Crystal record: Ba2GeF8 (C2/m)

Ba2GeF8 was derived from Sr2SiF8 (C2/m) by replacing Si by Ge, then replacing Sr by Ba.

How was it computed?
We optimised the atoms and lattice with plane-wave r2SCAN in VASP, keeping the symmetry. We then ran G0W0@PBEsol (VASP) on the result. For comparison we relaxed it with PBEsol (GPAW).

Computing times, on virtual CPUs of a shared AMD EPYC server
Method | k-points | One run
r2SCAN (VASP) | 5×5×6 | not given
PBEsol (GPAW) | 5×5×6 | 3.5 min on 4 CPUs
GLLB-SC (GPAW) | 5×5×6 | 7.6 min on 2 CPUs
HSE06 (VASP) | 3×3×3 | not given
G0W0@PBEsol (VASP) | 3×3×3 | not given
evGW0@r2SCAN (VASP) | 2×2×3 | not given
G0W0+BSE (VASP) | 3×3×4 | not given
One run is the wall time to compute the 11-atom cell from scratch, at fixed geometry with those k-points, plus any analysis of its bands, orbitals and charges, which differs between methods. The time of a method with +BSE in its name includes its semilocal bands and screening, but not the run whose gap it borrows.

The G0W0@PBEsol gap is rough, as its basis and k-mesh aren't fully converged.

Where are the atoms?
data_Ba2GeF8
_symmetry_space_group_name_H-M 'C2/m'
_symmetry_Int_Tables_number 12
_cell_length_a 10.415
_cell_length_b 7.821
_cell_length_c 4.914
_cell_angle_alpha 90
_cell_angle_beta 109.25
_cell_angle_gamma 90
loop_
_atom_site_label
_atom_site_fract_x
_atom_site_fract_y
_atom_site_fract_z
F1 0.1048 0 0.7784
F2 0.4083 0 0.1959
F3 0.1103 0.1633 0.2283
Ge1 0 0 0
Ba1 0.3325 0 0.6448

Ba has 8 F at 2.55 to 2.84 Å; Ge has 6 F at 1.78 to 1.83 Å.

What does the calculation predict?
Band gap (eV): r2SCAN gives 6.06, G0W0@PBEsol gives 9.12, PBEsol gives 5.09
Formation energy (eV/atom): r2SCAN gives −3.551, PBEsol gives −3.273
Volume per atom (Å³): r2SCAN gives 17.18, PBEsol gives 17.18
Harmonic-mean electron mass (m_e): r2SCAN gives 0.663, PBEsol gives 0.698

In r2SCAN the gap is direct; the valence edge is mainly F p; the conduction edge is mainly Ge s and F p. The self-consistent evGW0@r2SCAN in the program VASP gives a band gap of 9.92 eV. Excitons were added by the Bethe-Salpeter equation (G0W0+BSE, in VASP), on PBEsol bands moved rigidly to the gap of G0W0@PBEsol. In tests, such excitons' binding energies lay up to 35% above those of published calculations. The ions are held still. In a polar crystal their screening weakens the real binding, at times severalfold if it is well under 1 eV. The equation's k-mesh and limited bands can put its refractive index 5% off, or 10% near the absorption edge. Too narrow a borrowed gap puts the excitons too low by as much, and an index too high. In G0W0+BSE, the lowest direct exciton's binding energy is 1.89 eV, the lowest bright exciton's energy is 7.69 eV and the mean refractive index at 589 nm is 1.49. The binding energy counts from the smallest direct gap, and that exciton is dark or weak.

What is known of its stability?
At 0 K, the machine-learned potential PET-MAD-S 1.6 finds it unstable against strain.